Crystal record: HfSn2GeO8 (C2/m)

This crystal was derived from HfTi2GeO8 (C2/m; itself made from TiO2 by substitution) by replacing Ti by Sn.

Method
We optimised the atoms and lattice with plane-wave r2SCAN in VASP, keeping the symmetry. We then ran the hybrid HSE06 (VASP) on the result. For comparison we relaxed it with PBEsol (VASP).

Computing times, on virtual CPUs of a shared Intel Xeon server
Method | k-points | One run
r2SCAN (VASP) | 5×5×5 | 5 min on 2 CPUs
PBEsol (VASP) | 5×5×5 | 3.9 min on 1 CPU
TPSS (VASP) | 5×5×5 | 6 min on 1 CPU
OFR2 (VASP) | 5×5×5 | 2.6 min on 2 CPUs
HSE06 (VASP) | 3×3×3 | 7.5 min on 16 CPUs
PBE0 (VASP) | 3×3×3 | 6.6 min on 16 CPUs
HSE06+BSE (VASP) | 5×5×6 | 32 min on 16 CPUs
One run is the wall time to compute the 12-atom cell from scratch, at fixed geometry with those k-points, plus any analysis of its bands, orbitals and charges, which differs between methods. The time of a method with +BSE in its name includes its semilocal bands and screening, but not the run whose gap it borrows.

The thermal expansion is from quasi-harmonic theory to first order, for the perfect crystal. Against 74 measured crystals, r2SCAN's mean coefficient was typically 10% off, and one time in ten 30% or more. PBEsol's was no worse, at 9% and 21%. The phonons were computed in supercells, with k-meshes of their own. The learned potential's expansion is only a rough guide: typically 10% off PBEsol's, and at times a third or more.

Structure
data_HfSn2GeO8
_symmetry_space_group_name_H-M 'C2/m'
_symmetry_Int_Tables_number 12
_cell_length_a 9.31
_cell_length_b 6.283
_cell_length_c 4.709
_cell_angle_alpha 90
_cell_angle_beta 90.15
_cell_angle_gamma 90
loop_
_atom_site_label
_atom_site_fract_x
_atom_site_fract_y
_atom_site_fract_z
O1 0.4054 0.2326 0.3133
O2 0.6512 0 0.219
O3 0.1453 0 0.176
Sn1 0.25 0.25 0
Ge1 0 0.5 0.5
Hf1 0 0 0.5

Properties
Property | Method and value
Band gap (eV) | r2SCAN gives 2.70, HSE06 gives 3.81, PBEsol gives 1.91
Formation energy (eV/atom) | r2SCAN gives −2.345, PBEsol gives −2.200
Volume per atom (Å³) | r2SCAN gives 11.48, PBEsol gives 11.52
Mean linear thermal expansion coefficient at 300 K (10⁻⁶/K) | r2SCAN gives 3.42, PBEsol gives 3.58

In r2SCAN the gap is direct; the valence edge is mainly O p; the conduction edge is mainly Sn s and O s. Excitons were added by the Bethe-Salpeter equation (HSE06+BSE, in VASP), on r2SCAN bands moved rigidly to the gap of HSE06. The equation's k-mesh and limited bands can put its refractive index 5% off, or 10% near the absorption edge. HSE06's gap is often 1 to 3 eV too narrow in a wide-gap crystal, and about 1 eV in a thin film, which puts the excitons too low by as much, and an index up to 15% too high. In HSE06+BSE, the mean refractive index at 589 nm is 2.06.

Stability
At 0 K, r2SCAN finds no imaginary vibration at the zone centre.